Tetragonal AuIn3 from first principles

This crystal was derived from RhIn3 (P42/mnm) by replacing Rh by Au.

LDA: plane-wave DFT (VASP), gave the structure
SevenNet-0: machine-learned potential, relaxed for itself

Computing times, on virtual CPUs of a shared server
Method | k-points | Work | Runs | Total CPU time
LDA (VASP) | 4×4×4 | 5 cells of 16 atoms, relaxed | 37 | 10 h
r2SCAN (VASP) | 4×4×4 | 2 cells of 16 atoms, fixed geometry | 9 | 2.6 h
SevenNet-0 | n/a | 5 cells of 16 atoms, relaxed, some with phonons and elastic constants | 57 | 0.3 min
This crystal was computed as one of a series. A total includes any relaxation, mostly from another method's geometry, and further runs for band edges, spin states, other properties or references, whose cells and meshes can differ.

A machine-learned potential finds that this structure, once disturbed, distorts and gains at least 49 meV per atom. The density of states is a broadened average over interpolated bands, and can be 20% or more from the value at the Fermi level itself.

Tetragonal, P42/mnm (No. 136), with a = 7.468 Å, c = 7.207 Å
Au 4f (0.303, 0.303, 0)
In 4c (0, 1/2, 0), 8j (0.140, 0.140, 0.288)

At 0 K, SevenNet-0 finds it unstable, with imaginary vibration at the zone centre (down to 28i cm⁻¹).

Formation energy (eV/atom): LDA gives −0.010, SevenNet-0 gives −0.096
Volume per atom (Å³): LDA gives 25.12, SevenNet-0 gives 27.02
Bulk modulus (GPa): SevenNet-0 gives 38
Density of states within 0.4 eV of E_F (states/eV per atom): LDA gives 0.42

It has no band gap in LDA, and the states at the Fermi level are mainly In p and In s.